Monoclinic Sn4Si4CGe7 from first principles

The starting structure is that of SiGe (P6_3mc), with 1/8 of the Ge replaced by C and 1/2 of the Si replaced by Sn in one ordered arrangement.

Method
Structure relaxed by r2SCAN in our DFT code. Relaxed separately: PBEsol (our DFT code) and the machine-learned potential PET-OMAD-S+D3(BJ).

Computing times, on virtual CPUs of a shared AMD EPYC server
Method | k-points | One run
r2SCAN (our DFT code) | 6×4×6 | 3 min on 2 CPUs
r2SCAN (VASP) | 6×4×6 | not given
PBEsol (our DFT code) | 6×4×6 | 2.7 min on 1 CPU
r2SCAN+D3(BJ) (our DFT code) | 6×4×6 | 84 s on 2 CPUs
HSE06 (our DFT code) | 3×2×3 | 85 s on 2 CPUs
PET-OMAD-S+D3(BJ) | n/a | under 1 s on 1 CPU
One run is the wall time to compute the 16-atom cell from scratch, at fixed geometry with those k-points, plus any analysis of its bands, orbitals and charges, which differs between methods. Semilocal runs correct the energies, forces and stresses of HSE06 (our DFT code) for a coarse k-mesh, and a single run's time leaves them out.

The formation energy's elemental references include diamond-cubic C. The hardness isn't simulated, but is estimated as 0.151 times the shear modulus, by Teter's empirical rule. In tests on known covalent crystals, that was typically within 20% of the measured hardness, and at times 50% off. It leaves out the hardening of real samples by alloying, dopants and other defects.

Properties
Method | Formation energy (eV/atom) | Bulk modulus (GPa) | Vickers hardness estimate (GPa) | Shear modulus (GPa)
r2SCAN | 0.203 | n/a | n/a | n/a
PBEsol | 0.197 | 69 | 6.2 | 41
PET-OMAD-S+D3(BJ) | 0.167 | 70 | 5.2 | 35

Stability
At 0 K, PBEsol finds no imaginary vibration at the zone centre. In r2SCAN it is unstable against its elements.

Structure
The crystal is monoclinic (Cm). Its primitive cell in fractional coordinates:
a, b, c = 4.001, 6.97, 13.824 Å; α, β, γ = 104.43°, 98.32°, 90°
C 0.2573 0.9255 0.5146
Si 0.5969 0.2668 0.1937
Si 0.8469 0.5093 0.6938
Si 0.9647 0.2857 0.9294
Si 0.3307 0.997 0.6614
Ge 0.6274 0.9738 0.2548
Ge 0.9922 0.6352 0.9845
Ge 0.1271 0.4515 0.2542
Ge 0.5035 0.1885 0.007
Ge 0.3669 0.7098 0.7339
Ge 0.758 0.4236 0.516
Ge 0.8699 0.1906 0.7399
Sn 0.7281 0.0348 0.4562
Sn 0.0897 0.7552 0.1795
Sn 0.2263 0.5931 0.4525
Sn 0.4644 0.8095 0.9289